Pb3MgS4 (P4/mmm)

Pb3MgS4 was built from Pb3CdS4 (P4/mmm) by rearranging the Cd and Pb atoms into a pattern of space group P4mm, then replacing Cd by Mg.

VASP relaxed the cell in r2SCAN, with PBE PAW potentials (Mg, S, Pb_d), a 450 eV cutoff, Gaussian smearing of 0.1 eV. That geometry also served for the hybrid HSE06 (VASP). A copy was also relaxed with PBEsol (Quantum ESPRESSO).

Computing times, on virtual CPUs of a shared AMD EPYC server
Method | k-points | One run
r2SCAN (VASP) | 9×9×3 | not given
r2SCAN (GPAW) | 9×9×3 | 2.5 min on 8 CPUs
PBEsol (Quantum ESPRESSO) | 9×9×3 | not given
MS-B86bl (VASP) | 9×9×3 | not given
HSE06 (VASP) | 10×10×4 | not given
One run is the wall time to compute the 8-atom cell from scratch, at fixed geometry with those k-points, plus any analysis of its bands, orbitals and charges, which differs between methods. HSE06 (VASP) takes its exact exchange from every second k-point along each axis.

A machine-learned potential finds that this structure, once disturbed, distorts and gains at least 11 meV per atom. Spin-orbit coupling is left out of the properties listed below, though the crystal holds Pb. The formation energy's elemental references include the S8 molecule.

The crystal is tetragonal, P4/mmm (No. 123), with a = 4.140 Å, c = 11.595 Å. Its sites are S 2h (1/2, 1/2, 0.2226), 1a (0, 0, 0), 1b (0, 0, 1/2); Pb 2g (0, 0, 0.2385), 1d (1/2, 1/2, 1/2); Mg 1c (1/2, 1/2, 0).

Band gap (eV): r2SCAN gives 0.64, HSE06 gives 0.83, PBEsol gives 0.14
Formation energy (eV/atom): r2SCAN gives −0.845, PBEsol gives −0.726
Volume per atom (Å³): r2SCAN gives 24.85, PBEsol gives 23.99
Harmonic-mean electron mass (m_e): r2SCAN gives 0.174
Harmonic-mean hole mass (m_e): r2SCAN gives 0.15

In r2SCAN the gap is direct; the valence edge is mainly S p and Pb s; the conduction edge is mainly Pb p and S s.

At 0 K, the machine-learned potential PET-MAD-S 1.6 finds it unstable, with imaginary vibration at the zone centre (down to 115i cm⁻¹).